Relaxed structures: WSnS2Te2

In WSnS2Te2, every W atom was replaced by Ti or Mo. Each began in the structure of WSnS2Te2, and the atoms and the lattice relaxed within its symmetry.

WSnS2Te2 (C2), relaxed in PBEsol:
{"group": "C2", "cell": {"a": 8.684, "b": 9.335, "c": 6.342, "beta": 126.16}, "sites": [["S", "4c", 0.2119, 0.419, 0.5104], ["Sn", "2a", 0, 0.8311, 0], ["Te", "4c", 0.1937, 0.1463, 0.9266], ["W", "2b", 0, 0.2882, 0.5]]}

WSnS2Te2 (C2), relaxed in r2SCAN:
{"group": "C2", "cell": {"a": 9.017, "b": 9.879, "c": 6.488, "beta": 128.0}, "sites": [["S", "4c", 0.2053, 0.4142, 0.5127], ["Sn", "2a", 0, 0.8234, 0], ["Te", "4c", 0.2002, 0.154, 0.926], ["W", "2b", 0, 0.2903, 0.5]]}

TiSnS2Te2 (C2), relaxed in PBEsol:
{"group": "C2", "cell": {"a": 8.476, "b": 10.701, "c": 5.976, "beta": 133.64}, "sites": [["S", "4c", 0.2494, 0.4187, 0.5443], ["Sn", "2a", 0, 0.7839, 0], ["Te", "4c", 0.2097, 0.1592, 0.9801], ["Ti", "2b", 0, 0.3104, 0.5]]}

TiSnS2Te2 (C2), relaxed in r2SCAN:
{"group": "C2", "cell": {"a": 8.732, "b": 11.114, "c": 6.236, "beta": 134.37}, "sites": [["S", "4c", 0.2405, 0.5863, 0.9316], ["Sn", "2a", 0, 0.2144, 0], ["Te", "4c", 0.2276, 0.8351, 0.4678], ["Ti", "2b", 0, 0.6927, 0.5]]}

MoSnS2Te2 (C2), relaxed in PBEsol (doubtful: it relaxed to a cell whose proportions differ from the given one's by over 8%):
{"group": "C2", "cell": {"a": 8.541, "b": 9.384, "c": 6.229, "beta": 125.51}, "sites": [["Mo", "2b", 0, 0.2898, 0.5], ["S", "4c", 0.2178, 0.4183, 0.5144], ["Sn", "2a", 0, 0.827, 0], ["Te", "4c", 0.1903, 0.1483, 0.9294]]}

MoSnS2Te2 (C2), relaxed in r2SCAN:
{"group": "C2", "cell": {"a": 8.911, "b": 9.984, "c": 6.383, "beta": 127.71}, "sites": [["Mo", "2b", 0, 0.2922, 0.5], ["S", "4c", 0.2121, 0.4133, 0.52], ["Sn", "2a", 0, 0.8181, 0], ["Te", "4c", 0.1983, 0.1566, 0.9299]]}

TiSnS2Te2 (C2), held on the lattice of WSnS2Te2, relaxed in HSE06:
{"group": "C2", "cell": {"a": 9.055, "b": 10.369, "c": 6.801, "beta": 128.68}, "sites": [["S", "4c", 0.2331, 0.9095, 0.3962], ["Sn", "2a", 0, 0.7848, 0], ["Te", "4c", 0.1966, 0.1682, 0.9288], ["Ti", "2b", 0, 0.3098, 0.5]]}

TiSnS2Te2 (C2), held on the lattice of WSnS2Te2, relaxed in PBEsol:
{"group": "C2", "cell": {"a": 8.686, "b": 9.331, "c": 6.343, "beta": 126.17}, "sites": [["S", "4c", 0.2285, 0.9169, 0.4181], ["Sn", "2a", 0, 0.7789, 0], ["Te", "4c", 0.181, 0.1599, 0.9397], ["Ti", "2b", 0, 0.3175, 0.5]]}

TiSnS2Te2 (C2), held on the lattice of WSnS2Te2, relaxed in r2SCAN:
{"group": "C2", "cell": {"a": 9.014, "b": 9.894, "c": 6.486, "beta": 127.98}, "sites": [["S", "4c", 0.2362, 0.9125, 0.4162], ["Sn", "2a", 0, 0.7847, 0], ["Te", "4c", 0.2013, 0.1641, 0.9473], ["Ti", "2b", 0, 0.3121, 0.5]]}
